Relaxed structures: Cu2CdSiS2Se2

In Cu2CdSiS2Se2, one S atom in 8 was replaced by Cl, As or Br. All runs used one cell of 32 atoms, in which the atoms and the lattice relaxed.

Cl substituting for S in Cu2CdSiS2Se2 (C2), 1 in 8, relaxed in r2SCAN:
32
Lattice="2.5409 5.6414 -5.0136 -2.5777 5.7089 5.0708 11.9204 -0.039 -0.0597" pbc="T T T"
Cu 4.772 5.587 -3.65
Cl 8.715 4.072 -3.095
S 3.049 6.936 -2.97
Si 7.073 2.827 -2.557
Si 13.182 5.769 -2.581
S 11.49 7.014 -2.172
S 5.399 4.056 -2.059
Cu 3.611 2.798 -1.37
Cu 3.605 8.479 -1.378
Se 7.956 1.637 -0.819
Se 1.922 4.467 -0.755
Cu 9.972 6.32 -0.73
Se 7.765 7.211 -0.72
Se 1.855 9.993 -0.61
Cd 0.009 2.789 0.011
Cd 5.832 5.541 0.013
Cd 11.714 8.336 0.104
Se 3.939 1.6 0.745
Se 10.001 4.439 0.73
Se 3.905 7.249 0.735
Se 9.892 10.258 0.694
Cu 9.08 8.089 1.078
Cu 8.196 2.88 1.29
Cu 2.226 5.605 1.406
S 6.398 4.08 2.047
S 0.499 6.87 2.204
Si 4.642 2.898 2.513
Si -1.258 5.695 2.643
S 2.884 4.071 2.973
S 8.939 6.908 2.98
Cu 7.069 5.697 3.521
Cd 3.265 5.838 4.757

Cl substituting for S in Cu2CdSiS2Se2 (C2), 1 in 8, relaxed in PBEsol:
32
Lattice="2.521 5.5863 -4.9654 -2.5498 5.6462 5.0182 11.8734 -0.0305 -0.0266" pbc="T T T"
Cu 4.75 5.526 -3.606
Cl 8.681 4.05 -3.053
S 3.06 6.875 -2.938
Si 7.036 2.801 -2.516
Si 13.136 5.72 -2.518
S 11.434 6.975 -2.121
S 5.35 4.032 -2.02
Cu 3.601 2.766 -1.351
Cu 3.595 8.392 -1.356
Se 7.936 1.606 -0.771
Se 1.929 4.409 -0.722
Cu 9.938 6.255 -0.702
Se 7.749 7.132 -0.674
Se 1.863 9.882 -0.592
Cd 0.015 2.756 0.016
Cd 5.815 5.488 0.027
Cd 11.686 8.264 0.135
Se 3.908 1.572 0.732
Se 9.954 4.384 0.728
Se 3.881 7.16 0.716
Se 9.859 10.153 0.694
Cu 9.055 8.007 1.102
Cu 8.165 2.853 1.291
Cu 2.223 5.549 1.406
S 6.402 4.052 2.039
S 0.516 6.819 2.164
Si 4.632 2.871 2.504
Si -1.249 5.64 2.604
S 2.858 4.04 2.962
S 8.891 6.854 2.987
Cu 7.051 5.642 3.503
Cd 3.269 5.786 4.719

As substituting for S in Cu2CdSiS2Se2 (C2), 1 in 8, relaxed in r2SCAN:
32
Lattice="2.5649 5.6152 -5.0006 -2.5386 5.5751 4.9691 11.9841 0.028 -0.0095" pbc="T T T"
Cu 4.862 5.613 -3.574
As 9.17 4.139 -2.959
S 3.045 6.879 -2.995
Si 7.263 2.928 -2.517
Si 1.297 5.707 -2.521
S 11.56 6.953 -2.055
S 5.466 4.059 -2.025
Cu 3.677 2.795 -1.402
Cu 3.751 8.369 -1.41
Cu 9.764 5.722 -1.334
Se 1.951 4.394 -0.756
Se 7.935 7.186 -0.757
Se 7.909 1.591 -0.747
Se 2.05 9.995 -0.736
Cd 11.968 2.798 -0.031
Cd 5.955 5.556 -0.012
Cd 0.096 8.38 0.007
Cd 5.996 11.152 -0.008
Se 3.982 1.61 0.707
Se 10.011 4.413 0.717
Se 3.994 7.171 0.7
Se 10.085 10.019 0.654
Cu 8.27 2.795 1.329
Cu 8.403 8.356 1.308
Cu 2.286 5.577 1.359
S 6.468 4.057 2.014
S 0.486 6.833 2.011
Si 4.695 2.904 2.457
Si -1.252 5.649 2.504
S 2.942 4.058 2.924
S 8.973 6.845 2.934
Cu 7.127 5.626 3.567

As substituting for S in Cu2CdSiS2Se2 (C2), 1 in 8, relaxed in PBEsol:
32
Lattice="2.5418 5.5655 -4.9584 -2.5158 5.522 4.9228 11.9184 0.0277 0.0122" pbc="T T T"
Cu 4.825 5.558 -3.539
S 3.043 6.827 -2.974
As 9.144 4.111 -2.916
Si 7.222 2.908 -2.488
Si 1.284 5.658 -2.499
S 5.412 4.03 -1.997
S 11.476 6.913 -2.023
Cu 3.653 2.765 -1.389
Cu 3.728 8.287 -1.398
Cu 9.726 5.692 -1.294
Se 7.87 1.565 -0.716
Se 1.95 4.342 -0.733
Se 7.892 7.106 -0.723
Se 2.055 9.89 -0.712
Cd 11.901 2.772 -0.01
Cd 5.916 5.499 0.001
Cd 0.093 8.306 0.008
Cd 5.955 11.05 0.002
Se 10.016 9.922 0.643
Se 3.944 1.585 0.692
Se 9.942 4.365 0.706
Se 3.959 7.096 0.684
Cu 8.225 2.772 1.324
Cu 8.388 8.268 1.307
Cu 2.272 5.521 1.351
S 6.458 4.027 2.006
S 0.506 6.777 1.988
Si 4.672 2.877 2.447
Si -1.242 5.593 2.482
S 2.909 4.031 2.912
S 8.906 6.789 2.927
Cu 7.092 5.572 3.542

Br substituting for S in Cu2CdSiS2Se2 (C2), 1 in 8, relaxed in r2SCAN:
32
Lattice="2.5463 5.646 -5.0222 -2.5794 5.7078 5.0748 11.9343 -0.0352 -0.0612" pbc="T T T"
Cu 4.779 5.593 -3.659
Br 8.899 4.113 -3.059
S 3.057 6.943 -2.974
Si 13.202 5.779 -2.594
S 11.511 7.026 -2.179
S 5.397 4.063 -2.062
Cu 3.602 2.81 -1.382
Cu 3.611 8.49 -1.385
Se 7.938 1.609 -0.8
Se 1.911 4.469 -0.764
Cu 9.984 6.325 -0.742
Se 7.775 7.222 -0.733
Se 1.859 9.999 -0.616
Cd -0.003 2.786 0.009
Cd 5.845 5.553 0.009
Cd 11.74 8.329 0.102
Se 3.932 1.61 0.736
Se 10.008 4.446 0.729
Se 3.903 7.25 0.73
Se 9.935 10.262 0.679
Cu 9.093 8.099 1.068
Cu 8.202 2.881 1.288
Cu 2.218 5.605 1.39
S 6.402 4.086 2.042
S 0.496 6.868 2.206
Si 4.642 2.904 2.507
Si 4.473 8.508 2.536
Si -1.264 5.695 2.644
S 2.88 4.077 2.963
S 8.946 6.914 2.973
Cu 7.073 5.704 3.521
Cd 3.245 5.814 4.779

Br substituting for S in Cu2CdSiS2Se2 (C2), 1 in 8, relaxed in PBEsol:
32
Lattice="2.5241 5.5919 -4.9745 -2.5503 5.6441 5.0198 11.8771 -0.0278 -0.0291" pbc="T T T"
Cu 4.756 5.537 -3.62
Br 8.876 4.08 -2.998
S 3.064 6.884 -2.947
Si 13.142 5.731 -2.534
S 11.443 6.989 -2.131
S 5.345 4.043 -2.027
Cu 3.592 2.778 -1.366
Cu 3.599 8.406 -1.368
Se 7.912 1.578 -0.752
Se 1.918 4.41 -0.735
Cu 9.932 6.253 -0.728
Se 7.746 7.143 -0.692
Se 1.86 9.886 -0.601
Cd 0.002 2.754 0.012
Cd 5.817 5.495 0.024
Cd 11.693 8.254 0.131
Se 3.903 1.583 0.718
Se 9.952 4.393 0.721
Se 3.876 7.164 0.704
Se 9.886 10.158 0.673
Cu 9.045 8.022 1.089
Cu 8.165 2.856 1.286
Cu 2.216 5.55 1.386
S 6.4 4.056 2.034
S 0.514 6.815 2.164
Si 4.627 2.876 2.496
Si 4.461 8.417 2.523
Si -1.255 5.639 2.604
S 2.854 4.05 2.949
S 8.889 6.861 2.974
Cu 7.049 5.649 3.499
Cd 3.262 5.742 4.766
